Relaxed structures: HgZn3S4

In HgZn3S4 at 4.5 GPa, every Zn atom was replaced by Be, Mg or Cd. Each began in the structure of HgZn3S4, and the atoms and the lattice relaxed at 4.5 GPa within its symmetry.

HgZn3S4 (Pm), at 4.5 GPa, relaxed in LDA (SIESTA):
{"group": "Pm", "cell": {"a": 6.245, "b": 3.768, "c": 6.58, "beta": 90.25}, "sites": [["Hg", "1a", 0.99, 0, 0.1591], ["S", "1a", 0.136, 0, 0.8129], ["S", "1a", 0.5966, 0, 0.1651], ["S", "1b", 0.1403, 0.5, 0.3549], ["S", "1b", 0.6333, 0.5, 0.6697], ["Zn", "1a", 0.5019, 0, 0.8273], ["Zn", "1b", 0.503, 0.5, 0.342], ["Zn", "1b", 0.9989, 0.5, 0.6689]]}

HgBe3S4 (Pm), at 4.5 GPa, relaxed in PBEsol (VASP):
{"group": "Pm", "cell": {"a": 5.876, "b": 3.464, "c": 6.218, "beta": 90.34}, "sites": [["Be", "1a", 0.5047, 0, 0.8229], ["Be", "1b", 0.0057, 0.5, 0.6692], ["Be", "1b", 0.4986, 0.5, 0.3461], ["Hg", "1a", 0.9779, 0, 0.1528], ["S", "1a", 0.1469, 0, 0.7984], ["S", "1a", 0.5685, 0, 0.1627], ["S", "1b", 0.1552, 0.5, 0.3802], ["S", "1b", 0.6424, 0.5, 0.6677]]}

HgMg3S4 (Pm), at 4.5 GPa, relaxed in PBEsol (VASP):
{"group": "Pm", "cell": {"a": 6.39, "b": 3.989, "c": 6.817, "beta": 90.04}, "sites": [["Hg", "1a", 0.9973, 0, 0.1635], ["Mg", "1a", 0.5042, 0, 0.8299], ["Mg", "1b", 0.5067, 0.5, 0.3369], ["Mg", "1b", 0.9996, 0.5, 0.6697], ["S", "1a", 0.1288, 0, 0.8189], ["S", "1a", 0.6062, 0, 0.1675], ["S", "1b", 0.1318, 0.5, 0.3431], ["S", "1b", 0.6254, 0.5, 0.6705]]}

HgCd3S4 (Pm), at 4.5 GPa, relaxed in PBEsol (VASP):
{"group": "Pm", "cell": {"a": 6.607, "b": 4.054, "c": 7.004, "beta": 90.02}, "sites": [["Cd", "1a", 0.5006, 0, 0.1676], ["Cd", "1b", 0.5018, 0.5, 0.6661], ["Cd", "1b", 0.9994, 0.5, 0.3325], ["Hg", "1a", 0.9995, 0, 0.8337], ["S", "1a", 0.1256, 0, 0.1694], ["S", "1a", 0.6216, 0, 0.8335], ["S", "1b", 0.1266, 0.5, 0.6647], ["S", "1b", 0.6249, 0.5, 0.3326]]}

HgCd3S4 (Pm), at 4.5 GPa, relaxed in LDA (SIESTA):
{"group": "Pm", "cell": {"a": 6.569, "b": 4.031, "c": 6.96, "beta": 90.01}, "sites": [["Cd", "1a", 0.5008, 0, 0.8323], ["Cd", "1b", 0.5014, 0.5, 0.3345], ["Cd", "1b", 0.9993, 0.5, 0.6675], ["Hg", "1a", 0.9994, 0, 0.1656], ["S", "1a", 0.1262, 0, 0.8293], ["S", "1a", 0.6207, 0, 0.1669], ["S", "1b", 0.1269, 0.5, 0.336], ["S", "1b", 0.6253, 0.5, 0.6678]]}
